Relaxed structures: PbBrI

Biaxial strain was applied to PbBrI in the (100) plane. Positive strain is tensile. Indices refer to the conventional cell of the ordered crystal (P21/m). On the hexagonal axes of the simpler crystal in which Br and I aren't told apart, (100) is of the type {0001}. The atoms and the rest of the lattice relaxed, so that the only stress is the imposed one.

PbBrI (P21/m), relaxed in r2SCAN+rVV10:
{"group": "P2_1/m", "cell": {"a": 7.367, "b": 4.484, "c": 7.752, "beta": 112.16}, "sites": [["Br", "2e", 0.2509, 0.75, 0.9927], ["I", "2e", 0.2282, 0.25, 0.4884], ["Pb", "2e", 0.4928, 0.25, 0.2402]]}

PbBrI (P21/m), relaxed in rVV10:
{"group": "P2_1/m", "cell": {"a": 7.3, "b": 4.523, "c": 7.833, "beta": 112.51}, "sites": [["Br", "2e", 0.2406, 0.75, 0.9905], ["I", "2e", 0.221, 0.25, 0.4848], ["Pb", "2e", 0.4922, 0.25, 0.2393]]}

PbBrI (P21/m), -2% biaxial strain in the (100) plane, relaxed in r2SCAN+rVV10:
{"group": "P2_1/m", "cell": {"a": 7.487, "b": 4.394, "c": 7.597, "beta": 111.49}, "sites": [["Br", "2e", 0.2488, 0.75, 0.9919], ["I", "2e", 0.2256, 0.25, 0.4862], ["Pb", "2e", 0.4934, 0.25, 0.241]]}

PbBrI (P21/m), -2% biaxial strain in the (100) plane, relaxed in rVV10:
{"group": "P2_1/m", "cell": {"a": 7.429, "b": 4.432, "c": 7.676, "beta": 111.78}, "sites": [["Br", "2e", 0.2389, 0.75, 0.9894], ["I", "2e", 0.219, 0.25, 0.4835], ["Pb", "2e", 0.4923, 0.25, 0.24]]}

PbBrI (P21/m), -1% biaxial strain in the (100) plane, relaxed in r2SCAN+rVV10:
{"group": "P2_1/m", "cell": {"a": 7.429, "b": 4.439, "c": 7.675, "beta": 111.82}, "sites": [["Br", "2e", 0.2498, 0.75, 0.9921], ["I", "2e", 0.227, 0.25, 0.4875], ["Pb", "2e", 0.4931, 0.25, 0.2405]]}

PbBrI (P21/m), -1% biaxial strain in the (100) plane, relaxed in rVV10:
{"group": "P2_1/m", "cell": {"a": 7.367, "b": 4.477, "c": 7.754, "beta": 112.12}, "sites": [["Br", "2e", 0.2398, 0.75, 0.9899], ["I", "2e", 0.2202, 0.25, 0.4844], ["Pb", "2e", 0.4921, 0.25, 0.2395]]}

PbBrI (P21/m), +1% biaxial strain in the (100) plane, relaxed in r2SCAN+rVV10:
{"group": "P2_1/m", "cell": {"a": 7.302, "b": 4.528, "c": 7.83, "beta": 112.52}, "sites": [["Br", "2e", 0.2519, 0.75, 0.9932], ["I", "2e", 0.2293, 0.25, 0.4892], ["Pb", "2e", 0.4928, 0.25, 0.2398]]}

PbBrI (P21/m), +1% biaxial strain in the (100) plane, relaxed in rVV10:
{"group": "P2_1/m", "cell": {"a": 7.235, "b": 4.568, "c": 7.91, "beta": 112.83}, "sites": [["Br", "2e", 0.2416, 0.75, 0.9915], ["I", "2e", 0.2221, 0.25, 0.4854], ["Pb", "2e", 0.4923, 0.25, 0.239]]}

PbBrI (P21/m), +2% biaxial strain in the (100) plane, relaxed in r2SCAN+rVV10:
{"group": "P2_1/m", "cell": {"a": 7.233, "b": 4.573, "c": 7.907, "beta": 112.87}, "sites": [["Br", "2e", 0.253, 0.75, 0.9941], ["I", "2e", 0.2301, 0.25, 0.4896], ["Pb", "2e", 0.4929, 0.25, 0.2396]]}

PbBrI (P21/m), +2% biaxial strain in the (100) plane, relaxed in rVV10:
{"group": "P2_1/m", "cell": {"a": 7.168, "b": 4.613, "c": 7.989, "beta": 113.22}, "sites": [["Br", "2e", 0.2421, 0.75, 0.9916], ["I", "2e", 0.2235, 0.25, 0.4867], ["Pb", "2e", 0.4915, 0.25, 0.2384]]}

PbBrI (P21/m), +2% biaxial strain in the (100) plane, other dimensions held, relaxed in r2SCAN+rVV10:
{"group": "P2_1/m", "cell": {"a": 7.389, "b": 4.573, "c": 7.907, "beta": 112.58}, "sites": [["Br", "2e", 0.2592, 0.75, 0.9941], ["I", "2e", 0.2335, 0.25, 0.4914], ["Pb", "2e", 0.4934, 0.25, 0.2404]]}

PbBrI (P21/m), +2% biaxial strain in the (100) plane, other dimensions held, relaxed in rVV10:
{"group": "P2_1/m", "cell": {"a": 7.324, "b": 4.613, "c": 7.989, "beta": 112.87}, "sites": [["Br", "2e", 0.249, 0.75, 0.9927], ["I", "2e", 0.2258, 0.25, 0.4873], ["Pb", "2e", 0.4928, 0.25, 0.2398]]}
